Crystal record: ZnCdInPN4 (Pc)

This crystal was built from Zn2InPN4 (Pmn21) by replacing 50% of the Zn by Cd in an ordered pattern.

How was it computed?
The geometry is from r2SCAN (our DFT code, 500 eV cutoff) under symmetry constraints. Single-point runs followed with the hybrid HSE06 (VASP). Values from PBEsol (our DFT code) follow a separate relaxation.

Computing times, on virtual CPUs of a shared AMD EPYC server
Method | k-points | One run
r2SCAN (our DFT code) | 4×5×5 | 1.9 min on 1 CPU
PBEsol (our DFT code) | 4×5×5 | 74 s on 1 CPU
r2SCAN+D4 (our DFT code) | 4×5×5 | 64 s on 1 CPU
TASK (VASP) | 4×5×5 | not given
HISS (our DFT code) | 2×3×3 | 94 s on 1 CPU
HSE06 (VASP) | 2×3×3 | not given
One run is the wall time to compute the 16-atom cell from scratch, at fixed geometry with those k-points, plus any analysis of its bands, orbitals and charges, which differs between methods.

The formation energy's elemental references include orthorhombic P.

Where are the atoms?
Monoclinic, Pc (No. 7), with a = 5.369 Å, b = 5.739 Å, c = 8.369 Å, β = 129.6°
N 2a (0.882, 0.403, 0.483), 2a (0.324, 0.319, 0.017), 2a (0.085, 0.203, 0.210), 2a (0.707, 0.171, 0.790)
P 2a (0.001, 0.325, 0.000)
Cd 2a (0.247, 0.161, 0.746)
Zn 2a (0.752, 0.175, 0.253)
In 2a (0.500, 0.644, 0.001)

What is known of its stability?
At 0 K, r2SCAN finds no imaginary vibration at the zone centre. Its r2SCAN energy of mixing from Zn2InPN4 and Cd2InPN4 in the Pmn21 structure is +9 meV/atom.

What does the calculation predict?
Property | r2SCAN | HSE06 | PBEsol
Band gap (eV) | 1.11 | 2.06 | 0.80
Formation energy (eV/atom) | −0.322 | n/a | −0.261
Volume per atom (Å³) | 12.42 | n/a | 12.31
Bulk modulus (GPa) | n/a | n/a | 164
Harmonic-mean electron mass (m_e) | 0.229 | n/a | n/a

In r2SCAN the gap is direct; the valence edge is mainly N p. The hybrid HISS in our DFT code disagrees on the band gap, giving 2.80 eV.